Relaxed structures: FeNiB2

Films of FeNiB2 with (100) faces were cut to different thicknesses. Each has the bulk's composition, and bare surfaces. Indices refer to the conventional cell of the ordered crystal (Pmn21). The in-plane lattice was held at the bulk's, and all atoms relaxed.

The (100) surface of FeNiB2 (Pmn21), 4.6 Å film, relaxed in PBEsol (VASP) (doubtful):
12
Lattice="5.0961 0 0 0 3.931 0 0 0 16.0711" pbc="T T F"
B 4.057 0.421 6.542
Fe 4.713 2.388 6.461
B 1.437 1.555 6.593
Ni 2.175 3.49 6.645
Fe 0.34 0.568 8.036
Ni 2.956 1.451 8.036
B 0.908 2.544 8.036
B 3.764 3.316 8.036
Ni 2.175 3.49 9.426
B 4.057 0.421 9.529
B 1.437 1.555 9.478
Fe 4.713 2.388 9.61

The (100) surface of FeNiB2 (Pmn21), 6.1 Å film, relaxed in PBEsol (VASP) (doubtful):
16
Lattice="5.0961 0 0 0 3.931 0 0 0 17.6066" pbc="T T F"
B 4.064 0.456 6.546
Fe 4.73 2.394 6.477
B 1.445 1.522 6.575
Ni 2.193 3.479 6.632
Fe 0.358 0.525 8.009
Ni 2.938 1.474 8.04
B 0.989 2.481 8.022
B 3.729 3.394 8.012
B 4.107 0.515 9.585
B 1.367 1.428 9.595
Fe 4.738 2.491 9.598
Ni 2.158 3.439 9.566
Ni 2.903 1.514 10.975
B 3.651 3.487 11.031
Fe 0.366 0.428 11.129
B 1.032 2.422 11.061

The (100) surface of FeNiB2 (Pmn21), 7.7 Å film, relaxed in PBEsol (VASP) (doubtful):
20
Lattice="5.0961 0 0 0 3.931 0 0 0 19.1421" pbc="T T F"
B 4.066 0.449 6.546
Fe 4.721 2.394 6.487
B 1.432 1.518 6.576
Ni 2.186 3.478 6.623
Fe 0.35 0.526 8.015
Ni 2.929 1.468 8.04
B 0.995 2.49 8.023
B 3.716 3.388 8.014
B 4.051 0.463 9.571
B 1.392 1.498 9.571
Fe 4.726 2.472 9.571
Ni 2.159 3.455 9.571
Fe 0.35 0.526 11.127
Ni 2.929 1.468 11.102
B 0.995 2.49 11.119
B 3.716 3.388 11.128
Ni 2.186 3.478 12.519
B 4.066 0.449 12.596
B 1.432 1.518 12.566
Fe 4.721 2.394 12.655

The (100) surface of FeNiB2 (Pmn21), 9.2 Å film, relaxed in PBEsol (VASP) (doubtful):
24
Lattice="5.0961 0 0 0 3.931 0 0 0 20.6776" pbc="T T F"
B 4.074 0.447 6.545
Fe 4.729 2.393 6.484
B 1.437 1.518 6.575
Ni 2.193 3.476 6.625
Fe 0.356 0.524 8.016
Ni 2.936 1.467 8.038
B 0.998 2.487 8.024
B 3.726 3.385 8.016
B 4.054 0.475 9.57
B 1.399 1.487 9.57
Fe 4.733 2.475 9.575
Ni 2.167 3.45 9.573
Fe 0.363 0.51 11.103
Ni 2.929 1.485 11.104
B 1.042 2.441 11.108
B 3.697 3.452 11.108
Ni 2.16 3.433 12.64
B 4.098 0.522 12.654
B 1.37 1.42 12.662
Fe 4.74 2.489 12.662
Ni 2.903 1.511 14.053
B 1.022 2.412 14.133
B 3.659 3.484 14.102
Fe 0.367 0.428 14.194
